Relaxed structures: MgAu2PbSn2

Films of MgAu2PbSn2 with (11-20) faces were cut to different thicknesses. Each has the bulk's composition, and bare surfaces. Indices refer to the conventional cell of the ordered crystal (R3m). On the cubic axes of the simpler crystal in which Mg and Pb aren't told apart, (11-20) is of the type {110}. The in-plane lattice was held at the bulk's, and all atoms relaxed.

The (11-20) surface of MgAu2PbSn2 (R3m), 4.6 Å film, relaxed in PBEsol:
12
Lattice="8.3796 -0.007 0 -2.518 7.5576 0 0 0 15.2979" pbc="T T F"
Pb -1.224 3.738 6.025
Sn 1.529 1.832 6.461
Au 4.222 2.817 6.7
Sn 4.624 5.648 6.684
Au -1.16 6.652 6.746
Mg 3.939 0.08 6.754
Mg 2.68 3.859 8.544
Sn 5.883 1.869 8.614
Au 0.099 2.873 8.552
Au 2.963 6.596 8.598
Sn 0.27 5.611 8.837
Pb -2.483 7.517 9.273

The (11-20) surface of MgAu2PbSn2 (R3m), 6.9 Å film, relaxed in PBEsol:
18
Lattice="8.3796 -0.007 0 -2.518 7.5576 0 0 0 17.5957" pbc="T T F"
Pb -1.224 3.696 6.214
Sn 1.571 1.916 6.348
Sn 4.507 5.607 6.623
Au -1.091 6.615 6.602
Au 4.174 2.841 6.698
Mg 3.984 0.09 6.837
Pb 8.31 0.038 8.798
Sn 5.795 2.029 8.798
Au 0.233 2.845 8.798
Mg 2.797 3.757 8.798
Sn 0.232 5.551 8.798
Au 2.959 6.546 8.798
Mg 3.984 0.09 10.759
Au 4.174 2.841 10.897
Sn 4.507 5.607 10.973
Au -1.091 6.615 10.993
Sn 1.571 1.916 11.247
Pb -1.224 3.696 11.381

The (11-20) surface of MgAu2PbSn2 (R3m), 9.2 Å film, relaxed in PBEsol:
24
Lattice="8.3796 -0.007 0 -2.518 7.5576 0 0 0 19.8936" pbc="T T F"
Pb 7.094 3.72 6.336
Sn 1.592 1.891 6.424
Sn 4.454 5.683 6.49
Au -1.106 6.649 6.649
Mg 4.043 0.054 6.743
Au 4.156 2.888 6.703
Sn 5.641 1.864 8.763
Au 0.288 2.848 8.78
Sn 0.331 5.625 8.795
Au 2.97 6.526 8.798
Pb 8.267 -0.001 8.868
Mg 2.889 3.775 8.88
Mg 4.148 -0.003 11.013
Pb 7.008 3.778 11.026
Sn 1.59 1.846 11.099
Au 4.229 2.747 11.095
Sn 4.382 5.643 11.131
Au -0.971 6.627 11.113
Au 0.153 2.87 13.245
Mg 2.784 3.833 13.151
Au 2.897 6.666 13.19
Sn 5.713 1.904 13.403
Sn 0.333 5.67 13.47
Pb 5.835 7.499 13.558
